Relaxed structures: Sn3GeSi2N8

One point defect at a time was put into Sn3GeSi2N8: N vacancy (site 1 of 8); N vacancy (site 6 of 8); Sn-on-Si antisite (site 2 of 2). The perfect cell has 28 atoms. Its lattice was held, and the atoms relaxed.

A neutral N vacancy (site 1 of 8) in Sn3GeSi2N8 (Pm), 28-atom cell, spin-polarized, relaxed in PBEsol (VASP):
27
Lattice="6.3524 0 0 0 4.069 7.1917 -3.1762 -8.2333 -0.0015" pbc="T T T"
N 3.176 -5.997 0.062
N 0 -5.776 0.159
N 1.581 -2.862 0.397
N 4.771 -2.862 0.397
Si 3.176 -2.807 1.241
Si 0 -2.686 1.204
Si 3.176 -5.873 1.788
Si 0 -5.922 1.872
N 0 -1.133 1.935
N 3.176 -1.273 2.033
N -1.594 -6.568 2.345
N 1.594 -6.568 2.345
N 3.176 -4.202 2.295
Sn 1.593 -0.399 2.896
Sn 4.759 -0.399 2.896
Ge 0 -3.871 3.795
Ge 3.176 -3.783 4.099
N -1.562 -2.862 4.367
N 1.562 -2.862 4.367
N 1.578 -0.023 4.87
N 4.774 -0.023 4.87
N 0 -5.169 5.196
N 3.176 -5.245 5.203
Sn 1.612 1.867 5.583
Sn 4.741 1.867 5.583
Sn -1.571 -1.647 6.08
Sn 1.571 -1.647 6.08

A neutral N vacancy (site 6 of 8) in Sn3GeSi2N8 (Pm), 28-atom cell, spin-polarized, relaxed in PBEsol (VASP):
27
Lattice="6.3524 0 0 0 4.069 7.1917 -3.1762 -8.2333 -0.0015" pbc="T T T"
N 3.176 -5.933 0.056
N 0 -5.295 0.192
N 1.561 -2.859 0.376
N 4.791 -2.859 0.376
Si 0 -3.543 0.871
Si 3.176 -2.81 1.252
Si 3.176 -5.864 1.785
Si 0 -5.909 1.92
N 3.176 -1.292 2.054
N -1.585 -6.613 2.243
N 1.585 -6.613 2.243
N 3.176 -4.194 2.313
N 0 -4.243 2.432
Sn 1.432 -0.473 2.777
Sn 4.92 -0.473 2.777
Ge 3.176 -3.746 4.103
Ge 0 -3.742 4.179
N -1.58 -2.817 4.48
N 1.58 -2.817 4.48
N 1.665 0.038 4.775
N 4.688 0.038 4.775
N 3.176 -5.203 5.199
N 0 -5.154 5.339
Sn 1.591 1.877 5.563
Sn 4.762 1.877 5.563
Sn -1.603 -1.488 6.064
Sn 1.603 -1.488 6.064

A neutral Sn-on-Si antisite (site 2 of 2) in Sn3GeSi2N8 (Pm), 28-atom cell, relaxed in PBEsol (VASP):
28
Lattice="6.3524 0 0 0 4.069 7.1917 -3.1762 -8.2333 -0.0015" pbc="T T T"
N 3.176 -6.011 0.117
N 1.77 -3.044 0.135
N 4.583 -3.044 0.135
N 0 -5.721 0.154
Sn 0 -2.944 1.12
Si 3.176 -2.881 1.15
Si 3.176 -5.871 1.838
N 0 -1.074 1.838
Si 0 -5.885 1.889
N 3.176 -1.363 1.991
N 3.176 -4.183 2.326
N -1.582 -6.591 2.352
N 1.582 -6.591 2.352
N 0 -4.313 2.553
Sn 1.599 -0.411 2.796
Sn 4.753 -0.411 2.796
Ge 3.176 -3.714 4.124
Ge 0 -3.723 4.253
N -1.591 -2.793 4.536
N 1.591 -2.793 4.536
N 1.589 -0.012 4.757
N 4.763 -0.012 4.757
N 3.176 -5.219 5.188
N 0 -5.134 5.396
Sn 1.615 1.87 5.428
Sn 4.737 1.87 5.428
Sn -1.611 -1.452 6.165
Sn 1.611 -1.452 6.165
